Relaxed structures: MgO2

One point defect at a time was put into MgO2: Mg vacancy; Li interstitial. The perfect cell has 24 atoms. Its lattice was held, and the atoms relaxed.

A neutral Mg vacancy in MgO2 (Pa-3), 24-atom cell, spin-polarized, relaxed in r2SCAN (VASP):
{"group": "R-3", "cell": {"a": 6.825, "c": 16.717}, "sites": [["Mg", "3a", 0, 0, 0], ["Mg", "9d", 0, 0.5, 0.5], ["Mg", "9e", 0, 0.5, 0], ["O", "6c", 0, 0, 0.2052], ["O", "6c", 0, 0, 0.2948], ["O", "18f", 0.0445, 0.6139, 0.2386], ["O", "18f", 0.0493, 0.7781, 0.0678]]}

A neutral Mg vacancy in MgO2 (Pa-3), 24-atom cell, spin-polarized, relaxed in LDA (Quantum ESPRESSO):
{"group": "R-3", "cell": {"a": 6.761, "c": 16.56}, "sites": [["Mg", "3b", 0, 0, 0.5], ["Mg", "9d", 0, 0.5, 0.5], ["Mg", "9e", 0, 0.5, 0], ["O", "6c", 0, 0, 0.2055], ["O", "6c", 0, 0, 0.2946], ["O", "18f", 0.0445, 0.6139, 0.7386], ["O", "18f", 0.0501, 0.7785, 0.5679]]}

A neutral Li interstitial in MgO2 (Pa-3), 24-atom cell, spin-polarized, relaxed in r2SCAN (VASP):
{"group": "R3", "cell": {"a": 6.825, "c": 16.717}, "sites": [["Li", "3a", 0, 0, 0.8918], ["Mg", "3a", 0, 0, 0.0159], ["Mg", "3a", 0, 0, 0.5012], ["Mg", "9b", 0.0001, 0.5013, 0.9971], ["Mg", "9b", 0.1716, 0.8232, 0.8326], ["O", "3a", 0, 0, 0.2058], ["O", "3a", 0, 0, 0.2948], ["O", "3a", 0, 0, 0.703], ["O", "3a", 0, 0, 0.7908], ["O", "9b", 0.0342, 0.2699, 0.5653], ["O", "9b", 0.0469, 0.2794, 0.0704], ["O", "9b", 0.1058, 0.6934, 0.6017], ["O", "9b", 0.1064, 0.7123, 0.0976]]}

A neutral Li interstitial in MgO2 (Pa-3), 24-atom cell, spin-polarized, relaxed in LDA (Quantum ESPRESSO):
{"group": "R3", "cell": {"a": 6.761, "c": 16.56}, "sites": [["Li", "3a", 0, 0, 0.6085], ["Mg", "3a", 0, 0, 0.4841], ["Mg", "3a", 0, 0, 0.9987], ["Mg", "9b", 0.0001, 0.5014, 0.5029], ["Mg", "9b", 0.0147, 0.5105, 0.0008], ["O", "3a", 0, 0, 0.2054], ["O", "3a", 0, 0, 0.2938], ["O", "3a", 0, 0, 0.7092], ["O", "3a", 0, 0, 0.7967], ["O", "9b", 0.0274, 0.7734, 0.5651], ["O", "9b", 0.0461, 0.7737, 0.0692], ["O", "9b", 0.0977, 0.3962, 0.6013], ["O", "9b", 0.1007, 0.3864, 0.0962]]}
